Relaxed structures: HfSe3

In HfSe3, one Hf atom in 8 was replaced by Rh or Ce. All runs used one cell of 32 atoms, in which the atoms and the lattice relaxed.

Rh substituting for Hf in HfSe3 (P21/m), 1 in 8, relaxed in r2SCAN+D3(BJ):
32
Lattice="-5.4075 7.3572 0.0127 -5.4075 -7.3572 0.0127 4.1452 0 9.3333" pbc="T T T"
Se -3.553 -2.784 1.485
Se -8.961 0.945 1.498
Se -3.545 0.898 1.531
Se -3.545 4.62 1.531
Se -5.897 0.83 1.608
Se -5.897 4.688 1.608
Se -5.823 -2.992 1.898
Se -0.415 1.153 1.886
Rh -4.199 -4.598 3.23
Hf -4.663 -0.96 3.239
Hf 0.745 -0.879 3.226
Hf -4.71 2.759 3.173
Se -1.934 -4.598 4.224
Se -7.401 -0.912 4.187
Se -1.994 -0.928 4.174
Se -2.161 2.759 4.157
Se -4.65 -2.899 5.112
Se 0.758 1.059 5.099
Se -4.738 0.911 5.168
Se -4.738 4.607 5.168
Hf -2.062 0.942 6.119
Hf -2.062 4.576 6.119
Hf -1.994 -2.734 6.194
Hf -7.402 0.894 6.207
Se -6.139 -0.987 7.682
Se -3.248 -0.918 7.739
Se -0.731 -0.853 7.669
Se 2.16 -0.922 7.727
Se -0.824 2.759 7.67
Se -3.134 -4.598 7.833
Se -0.779 -4.598 7.754
Se -3.18 2.759 7.825

Rh substituting for Hf in HfSe3 (P21/m), 1 in 8, relaxed in rVV10:
32
Lattice="-5.4687 7.4517 -0.0277 -5.4687 -7.4517 -0.0277 4.2622 0 9.4467" pbc="T T T"
Se -3.524 -2.782 1.404
Se -8.993 0.92 1.376
Se -3.518 0.925 1.484
Se -3.518 4.664 1.484
Se -5.931 0.829 1.554
Se -5.931 4.759 1.554
Se -5.835 -3.064 1.89
Se -0.367 1.201 1.918
Hf -4.729 2.794 3.14
Rh -4.233 -4.657 3.188
Hf -4.665 -0.961 3.216
Hf -4.665 6.549 3.216
Se -1.917 -4.657 4.247
Se -7.442 -0.924 4.183
Se -1.974 -0.939 4.21
Se -2.148 2.794 4.158
Se -4.67 -2.921 5.122
Se 0.798 1.058 5.15
Se -4.754 0.925 5.174
Se -4.754 4.663 5.174
Hf -2.045 0.971 6.198
Hf -2.045 4.617 6.198
Hf -1.989 -6.525 6.276
Hf -1.989 -2.79 6.276
Se -6.162 -0.995 7.725
Se -0.723 -4.657 7.849
Se -3.276 -0.923 7.823
Se -0.694 -0.868 7.752
Se -3.292 2.794 7.838
Se -0.752 2.794 7.768
Se -3.257 -4.657 7.864
Se 2.192 -0.94 7.851

Ce substituting for Hf in HfSe3 (P21/m), 1 in 8, relaxed in r2SCAN+D3(BJ):
32
Lattice="-5.4351 7.5512 -0.0016 -5.4351 -7.5512 -0.0016 4.1915 0 9.3998" pbc="T T T"
Se -3.541 -2.637 1.504
Se -8.976 0.75 1.502
Se -5.893 -2.64 1.567
Se -0.458 0.752 1.569
Se -3.542 1.002 1.624
Se -3.542 4.662 1.624
Se -5.893 1.002 1.672
Se -5.893 4.662 1.672
Ce -4.688 -4.72 3.199
Hf -4.695 -0.874 3.235
Hf -4.695 6.538 3.235
Hf -4.696 2.832 3.28
Se -1.911 -4.72 4.229
Se -7.417 -0.943 4.214
Se -1.982 -0.945 4.215
Se -2.048 2.832 4.216
Se -4.692 -2.72 5.23
Se 0.743 0.832 5.231
Se -4.695 0.946 5.23
Se -4.695 4.717 5.23
Hf -1.982 -2.822 6.177
Hf -7.417 0.934 6.175
Hf -1.983 0.938 6.169
Hf -1.983 4.725 6.169
Se -6.224 -0.959 7.749
Se -0.777 2.832 7.726
Se -3.153 -4.72 7.778
Se -0.801 -4.72 7.768
Se -3.141 -0.946 7.798
Se -0.789 -0.929 7.751
Se 2.294 -0.942 7.8
Se -3.128 2.832 7.806

Ce substituting for Hf in HfSe3 (P21/m), 1 in 8, relaxed in rVV10:
32
Lattice="-5.5083 7.654 -0.0154 -5.5083 -7.654 -0.0154 4.2718 0 9.4879" pbc="T T T"
Se -3.561 -2.671 1.469
Se -9.07 0.758 1.453
Se -5.977 -2.674 1.556
Se -0.468 0.761 1.571
Se -3.564 1.016 1.595
Se -3.564 4.724 1.595
Se -5.979 1.018 1.663
Se -5.979 4.722 1.663
Ce -4.732 -4.784 3.2
Hf -4.742 -0.885 3.229
Hf -4.742 6.626 3.229
Hf -4.743 2.87 3.279
Se -7.505 -0.955 4.226
Se -1.996 -0.958 4.242
Se -2.062 2.87 4.241
Se -1.922 -4.784 4.258
Se -4.742 -2.753 5.267
Se 0.767 0.84 5.283
Se -4.746 0.959 5.265
Se -4.746 4.782 5.265
Hf -1.999 -2.86 6.243
Hf -7.507 0.947 6.228
Hf -2.002 0.952 6.232
Hf -2.002 4.789 6.232
Se -0.784 -4.784 7.845
Se -6.28 -0.975 7.806
Se -0.772 -0.938 7.822
Se -0.761 2.87 7.796
Se -3.2 -4.784 7.866
Se -3.189 -0.96 7.884
Se 2.32 -0.954 7.899
Se -3.175 2.87 7.895
